Monoclinic Co4NiCu3 from first principles

The starting structure is that of Co (Fm-3m), with 3/8 of the Co replaced by Cu and 1/8 of the Co replaced by Ni in one ordered arrangement.

We optimised the atoms and lattice with plane-wave PBE in our DFT code, keeping the symmetry. We then ran r2SCAN (our DFT code) on the result. For comparison we relaxed it with the machine-learned potential MACE-MPA-0.

Computing times, on virtual CPUs of a shared Intel Xeon (Granite Rapids) server
Method | k-points | One run
PBE (our DFT code) | 9×8×9 | 1.8 min on 16 CPUs
r2SCAN (our DFT code) | 9×8×9 | 4.2 min on 8 CPUs
r2SCAN (Quantum ESPRESSO) | 9×8×9 | not given
MACE-MPA-0 | n/a | under 1 s on 1 CPU
One run is the wall time to compute the 8-atom cell from scratch, at fixed geometry with those k-points, plus any analysis of its bands, orbitals and charges, which differs between methods.

Bulk Co4NiCu3 was computed with parallel spins. At its relaxed geometry under PBE, the lower of two antiparallel starts ends about 40 meV per magnetic atom higher, and no other order was tried. The k-mesh alone can make changes of about 3% in the density of states, so its trend here is hardly resolved.

data_Co4NiCu3
_symmetry_space_group_name_H-M 'P2'
_symmetry_Int_Tables_number 3
_cell_length_a 4.354
_cell_length_b 5.037
_cell_length_c 4.368
_cell_angle_alpha 90
_cell_angle_beta 109.36
_cell_angle_gamma 90
loop_
_atom_site_label
_atom_site_fract_x
_atom_site_fract_y
_atom_site_fract_z
Co1 0 0.0174 0
Co2 0.5 0.003 0.5
Co3 0 0.2424 0.5
Co4 0.5 0.4877 0.5
Ni1 0.5 0.245 0
Cu1 0 0.5068 0
Cu2 0 0.748 0.5
Cu3 0.5 0.7497 0

Property | Method and value
Formation energy (eV/atom) | PBE gives 0.110, MACE-MPA-0 gives 0.107
Spin moment per atom (μB) | PBE gives 0.90, r2SCAN gives 1.02
Volume per atom (Å³) | PBE gives 11.30, MACE-MPA-0 gives 11.31
Bulk modulus (GPa) | MACE-MPA-0 gives 177

It has no band gap in PBE, and the states at the Fermi level are mainly Co d.

At 0 K, MACE-MPA-0 finds no imaginary vibration in a supercell of 64 atoms. In PBE it is unstable against its elements.